Relaxed structures: IrZn2Ge

The outermost plane of Zn on both faces of a (0001) film of IrZn2Ge was replaced by Cu, Cd or Hg. The film has 8 atoms in its cell. They relaxed, at the in-plane lattice that an earlier step gave it.

A (0001) film of IrZn2Ge, about 8 Å thick (on the ordered crystal's own axes), relaxed in PBEsol:
8
Lattice="4.1463 0 0 -2.0731 3.5908 0 0 0 20.0364" pbc="T T F"
Zn 0 2.394 6.801
Ge 0 0 7.79
Ir 2.073 1.197 7.969
Zn 0 2.394 9.492
Zn 2.073 1.197 10.544
Ir 0 2.394 12.068
Ge 0 0 12.246
Zn 2.073 1.197 13.235

A (0001) film of IrZn2Ge, about 8 Å thick (on the ordered crystal's own axes), with Cu for the outermost Zn, relaxed in PBEsol:
8
Lattice="4.1463 0 0 -2.0731 3.5908 0 0 0 19.4376" pbc="T T F"
Cu 0 2.394 6.659
Ge 0 0 7.141
Ir 2.073 1.197 7.749
Zn 0 2.394 9.166
Zn 2.073 1.197 10.272
Ir 0 2.394 11.688
Ge 0 0 12.296
Cu 2.073 1.197 12.778

A (0001) film of IrZn2Ge, about 8 Å thick (on the ordered crystal's own axes), with Cd for the outermost Zn, relaxed in PBEsol:
8
Lattice="4.1463 0 0 -2.0731 3.5908 0 0 0 19.4376" pbc="T T F"
Cd 0 2.394 6.161
Ge 0 0 7.665
Ir 2.073 1.197 7.685
Zn 0 2.394 9.157
Zn 2.073 1.197 10.281
Ge 0 0 11.773
Ir 0 2.394 11.753
Cd 2.073 1.197 13.276

A (0001) film of IrZn2Ge, about 8 Å thick (on the ordered crystal's own axes), with Hg for the outermost Zn, relaxed in PBEsol:
8
Lattice="4.1463 0 0 -2.0731 3.5908 0 0 0 19.4376" pbc="T T F"
Hg 0 2.394 5.159
Ge 0 0 7.359
Ir 2.073 1.197 7.899
Zn 0 2.394 9.039
Zn 2.073 1.197 10.399
Ir 0 2.394 11.539
Ge 0 0 12.079
Hg 2.073 1.197 14.279
